Computed properties of HfPdNiGa (F-43m)

HfPdNiGa was modelled from TiPdNiGa (F-43m) by replacing Ti by Hf.

r2SCAN: meta-GGA DFT (VASP), gave the structure
LDA: plane-wave DFT (GPAW), relaxed for itself

Computing times, on virtual CPUs of a shared AMD EPYC server
Method | k-points | One run
r2SCAN (VASP) | 11×11×11 | not given
LDA (GPAW) | 11×11×11 | 2.2 min on 2 CPUs
SCAN (VASP) | 11×11×11 | not given
HLE17 (VASP) | 11×11×11 | not given
HSE06 (VASP) | 10×10×10 | not given
One run is the wall time to compute the 4-atom cell from scratch, at fixed geometry with those k-points, plus any analysis of its bands, orbitals and charges, which differs between methods. HSE06 (VASP) takes its exact exchange from every second k-point along each axis.

r2SCAN: This metal's shear constants change too much with the k-mesh or smearing to give. The properties listed below are for a state with no moment on Ni. The thermal expansion is from quasi-harmonic theory to first order, for the perfect crystal. Against 74 measured crystals, r2SCAN's mean coefficient was typically 10% off, and one time in ten 30% or more. PBEsol's was no worse, at 9% and 21%. The phonons were computed in supercells, with k-meshes of their own and a smearing of 0.3 eV. The heat capacity is that of harmonic phonons and any free electrons at the static lattice, with the work of expansion. Against 65 measured crystals, the heat capacity in r2SCAN or PBEsol was typically 1.5% off, and one time in ten 5% or more.

Property | r2SCAN | LDA
Formation energy (eV/atom) | −0.629 | −0.651
Volume per atom (Å³) | 14.97 | 14.42
Mean linear thermal expansion coefficient at 300 K (10⁻⁶/K) | 13.7 | n/a
Heat capacity at constant pressure at 300 K (J/(K·mol of atoms)) | 25.3 | n/a

It has no band gap in r2SCAN. It has none in HSE06 either.

At 0 K, r2SCAN finds no imaginary vibration at the zone centre.

The crystal is cubic, F-43m (No. 216), with a = 6.210 Å. Its sites are Hf 4a (0, 0, 0); Ni 4c (1/4, 1/4, 1/4); Ga 4b (0, 0, 1/2); Pd 4d (1/4, 1/4, 3/4).